Computed properties of Cs5AuSOSe (P4mm)

This crystal was derived from Cs5AuO2Te (P4/mmm) by replacing Te by Se, then replacing 50% of the O by S in an ordered pattern.

How was it computed?
Our DFT code relaxed the cell in r2SCAN, with our DFT code's soft PAW datasets, plane waves to 500 eV, Gaussian smearing of 0.02 eV. That geometry also served for the hybrid HSE06 (VASP). A copy was also relaxed with PBEsol (our DFT code) and the machine-learned potential SevenNet-0.

Computing times, on virtual CPUs of a shared AMD EPYC server
Method | k-points | One run
r2SCAN (our DFT code) | 5×5×3 | 77 s on 1 CPU
PBEsol (our DFT code) | 5×5×3 | 41 s on 1 CPU
r2SCAN+D4 (our DFT code) | 5×5×3 | 43 s on 1 CPU
DD-r2SCANH (our DFT code) | 3×3×2 | 84 s on 2 CPUs
HSE06 (VASP) | 3×3×2 | not given
SevenNet-0 | n/a | under 1 s on 1 CPU
One run is the wall time to compute the 9-atom cell from scratch, at fixed geometry with those k-points, plus any analysis of its bands, orbitals and charges, which differs between methods. One run of DD-r2SCANH (our DFT code) leaves out the run for its permittivity. Semilocal runs correct the energies, forces and stresses of HSE06 (VASP) for a coarse k-mesh, and a single run's time leaves them out.

A machine-learned potential finds that this structure, once disturbed, distorts and gains at least 27 meV per atom. The formation energy's elemental references include the S8 molecule. The HSE06 k-mesh is coarse, which can put its gap about 0.05 eV off.

Where are the atoms?
The crystal is tetragonal (P4mm). Its primitive cell in extended XYZ format, in Å:
9
Lattice="6.1138 0 0 0 6.1138 0 0 0 10.5963" pbc="T T T"
S 0 0 3.544
O 0 0 7.833
Se 3.057 3.057 10.448
Cs 0 0 10.421
Cs 0 3.057 2.267
Cs 0 3.057 7.84
Cs 3.057 0 2.267
Cs 3.057 0 7.84
Au 0 0 5.819

What is known of its stability?
At 0 K, r2SCAN finds a vibration that is very soft or unstable.

What does the calculation predict?
Property | r2SCAN | HSE06 | PBEsol | SevenNet-0
Band gap (eV) | 2.01 | 2.61 | 1.72 | n/a
Formation energy (eV/atom) | −1.125 | n/a | −0.983 | −0.937
Volume per atom (Å³) | 44.01 | n/a | 42.10 | 45.50
Harmonic-mean electron mass (m_e) | 0.502 | 0.471 | 0.447 | n/a
Mean electronic permittivity | 3.26 | n/a | 3.63 | n/a

In r2SCAN the gap is direct; the valence edge is mainly O p, S p and Au d. The hybrid DD-r2SCANH in our DFT code disagrees on the band gap, giving 3.85 eV.